Trigonal MnFe2Pt from first principles

This crystal was derived from MnFe2Ni (R-3m; itself made from Fe by substitution) by replacing Ni by Pt.

The geometry is from r2SCAN (500 eV cutoff) under symmetry constraints. Values from the hybrid HSE06, PBEsol and the machine-learned potential MACE-MPA-0 follow a separate relaxation.

Computing times, on virtual CPUs of a shared AMD EPYC server
Method | k-points | One run
r2SCAN | 17×17×17 | 2.1 min on 2 CPUs
PBEsol | 17×17×17 | 2.2 min on 1 CPU
r2SCAN (second run) | 17×17×17 | 68 s on 2 CPUs
HSE06 | 14×14×14 | 89 s on 16 CPUs
HISS | 14×14×14 | 65 s on 16 CPUs
MACE-MPA-0 | n/a | under 1 s on 1 CPU
PBEsol+DMFT (w2dynamics) | 16×16×16 | not given
One run is the wall time to compute the 4-atom cell from scratch, at fixed geometry with those k-points, plus any analysis of its bands, orbitals and charges, which differs between methods. DMFT's k-points and times are for primitive cells, which can have fewer atoms, and one run covers its bands and all the iterations of its loop.

r2SCAN tends to overstate a metal's moments. The formation energy's elemental references include antiferromagnetic fcc Mn. HSE06 tends to make a metal's bands too wide and its moments too large, so a GGA is often nearer to measurement. The density of states is a broadened average over interpolated bands, and can be 20% or more from the value at the Fermi level itself. Bulk MnFe2Pt was computed with parallel spins. At its relaxed geometry under PBEsol, the lower of two antiparallel starts ends about 70 meV per magnetic atom lower, so the moment, gap and stability given are not the ground state's. That test may not hold for r2SCAN, which finds much larger moments.

The crystal is trigonal (R-3m). Its primitive cell in extended XYZ format, in Å:
4
Lattice="-2.7006 0 0 1.3503 -2.3388 0 1.3503 0.7796 8.6539" pbc="T T T"
Mn 0 0 0
Fe 0 0 6.52
Fe 0 -1.559 2.134
Pt 1.35 -0.78 4.327

At 0 K, r2SCAN finds no imaginary vibration at the zone centre.

Property | r2SCAN | HSE06 | PBEsol | MACE-MPA-0
Formation energy (eV/atom) | −0.049 | −0.097 | 0.162 | 0.045
Spin moment per atom (μB) | 2.43 | 2.68 | 2.16 | n/a
Volume per atom (Å³) | 13.66 | 14.47 | 12.91 | 12.88
Bulk modulus (GPa) | n/a | n/a | 179 | 143
Density of states at E_F (states/eV per atom) | 0.66 | 0.48 | 1.12 | n/a
Shear modulus (GPa) | n/a | n/a | 71 | 65
Debye temperature from elasticity (K) | n/a | n/a | 352 | 335
Highest phonon at Γ (cm⁻¹) | 269 | n/a | 298 | 199

It has no band gap in r2SCAN. It has none in HSE06 or HISS either. Dynamical mean-field theory (PBEsol+DMFT in w2dynamics; U = 6.6 eV and J = 0.82 eV on Fe d; U = 6 eV and J = 0.76 eV on Mn d) describes the paramagnet at 600 K. Such results depend on U and J. The paramagnet is a bad metal, in which d electrons of Mn scatter too strongly to form quasiparticles, so it has no mass enhancement. It has unscreened d moments of up to 3.4 μB.